Relaxed structures: Ba2OI2

The amount of Se in Ba2OI2 was varied, by putting it in place of one I atom in cells of 20 and 10 atoms. In each cell the atoms and the lattice relaxed.

Ba2OI2 (Ibam), relaxed in PBE (VASP):
{"group": "Ibam", "cell": {"a": 7.74, "b": 14.031, "c": 6.841}, "sites": [["Ba", "8j", 0.1732, 0.4079, 0.5], ["I", "8j", 0.1553, 0.1492, 0.5], ["O", "4b", 0, 0.5, 0.25]]}

Se substituting for I in Ba2OI2 (Ibam), 12.5% Se, spin-polarized, relaxed in PBE (VASP):
20
Lattice="3.8858 6.9657 -3.4877 -3.8921 6.9253 3.3974 7.6622 -0.0479 6.756" pbc="T T T"
Se 4.826 8.926 -0.427
I 2.626 4.866 -0.101
Ba 6.227 5.821 -0.142
I 1.173 11.84 -0.115
Ba 1.418 8.228 0.014
O 7.663 7.06 1.601
O 0.028 6.873 1.673
I 5.02 4.82 3.315
Ba 8.989 5.673 3.288
Ba 6.268 8.223 3.348
I 2.627 9.071 3.337
Ba 1.231 5.428 3.358
Ba -1.247 8.233 3.403
O 7.662 6.96 4.989
O 0.019 6.868 5.088
Ba 6.35 5.627 6.716
I 2.652 4.803 6.76
Ba 1.341 8.145 6.753
I 4.971 8.971 6.786
I 6.715 1.992 7.012

Se substituting for I in Ba2OI2 (Ibam), 25% Se, spin-polarized, relaxed in PBE (VASP):
10
Lattice="0 0 -6.7743 7.7102 0.0071 0 -3.8621 -6.8965 -3.3871" pbc="T T T"
O 0.023 -6.869 -8.481
Ba 1.44 -5.619 -6.774
Se 4.801 -4.902 -6.774
I 1.162 -2.037 -6.774
Ba 5.122 -1.44 -6.774
O 0.023 -6.869 -5.068
Ba -1.284 -5.59 -3.387
I 2.875 -4.814 -3.387
I 6.517 -2.075 -3.387
Ba 2.411 -1.123 -3.387
